Relaxed structures: LuB2C2

In LuB2C2, a fraction x of the Lu atoms was replaced by La. Every composition used one cell of 10 atoms with 2 of these sites, and the atoms and the lattice relaxed.

LaLuB4C4 (P4/m), relaxed in PBEsol (VASP):
{"group": "P4/m", "cell": {"a": 5.357, "c": 3.651}, "sites": [["B", "4k", 0.1337, 0.6395, 0.5], ["C", "4k", 0.1594, 0.3353, 0.5], ["La", "1c", 0.5, 0.5, 0], ["Lu", "1a", 0, 0, 0]]}

LaB2C2 (P4/mbm), relaxed in r2SCAN (VASP):
{"group": "P4/mbm", "cell": {"a": 5.393, "c": 3.99}, "sites": [["B", "4h", 0.1377, 0.6377, 0.5], ["C", "4h", 0.1611, 0.3389, 0.5], ["La", "2a", 0, 0, 0]]}
